Crystal record: HfMn2Ga5 (I4/mmm)

The starting structure is a calculated one from the Alexandria database (agm002222791).

How was it computed?
We optimised the atoms and lattice with plane-wave r2SCAN in VASP, keeping the symmetry. We then ran rVV10 (VASP) and BEEF-vdW (VASP) on the result. For comparison we relaxed it with PBEsol (GPAW).

Computing times, on virtual CPUs of a shared Intel Xeon server
Method | k-points | One run
r2SCAN (VASP) | 9×9×9 | not given
r2SCAN (GPAW) | 9×9×9 | 8.6 min on 8 CPUs
PBEsol (GPAW) | 9×9×9 | 2.1 min on 8 CPUs
rVV10 (VASP) | 9×9×9 | not given
BEEF-vdW (VASP) | 9×9×9 | not given
LAK (VASP) | 9×9×9 | not given
One run is the wall time to compute the 8-atom cell from scratch, at fixed geometry with those k-points, plus any analysis of its bands, orbitals and charges, which differs between methods.

r2SCAN tends to overstate a metal's moments. The formation energy's elemental references include antiferromagnetic fcc Mn. BEEF-vdW is a GGA with nonlocal correlation for dispersion forces, fitted with surface chemistry in mind. The density of states is a broadened average over interpolated bands, and can be 20% or more from the value at the Fermi level itself. The spins were started parallel.

Where are the atoms?
data_HfMn2Ga5
_symmetry_space_group_name_H-M 'I4/mmm'
_symmetry_Int_Tables_number 139
_cell_length_a 3.94
_cell_length_b 3.94
_cell_length_c 15.738
_cell_angle_alpha 90
_cell_angle_beta 90
_cell_angle_gamma 90
loop_
_atom_site_label
_atom_site_fract_x
_atom_site_fract_y
_atom_site_fract_z
Mn1 0 0 0.2424
Ga1 0 0 0.5
Ga2 0 0.5 0.1366
Hf1 0 0 0

What does the calculation predict?
Property | Method and value
Formation energy (eV/atom) | r2SCAN gives −0.327, PBEsol gives −0.297
Spin moment per atom (μB) | r2SCAN gives 0.77, PBEsol gives 0.56, rVV10 gives 0.60, BEEF-vdW gives 0.64
Volume per atom (Å³) | r2SCAN gives 15.27, PBEsol gives 14.68
Density of states within 0.4 eV of E_F (states/eV per atom) | r2SCAN gives 0.35, PBEsol gives 0.41, rVV10 gives 0.44, BEEF-vdW gives 0.43

It has no band gap in r2SCAN.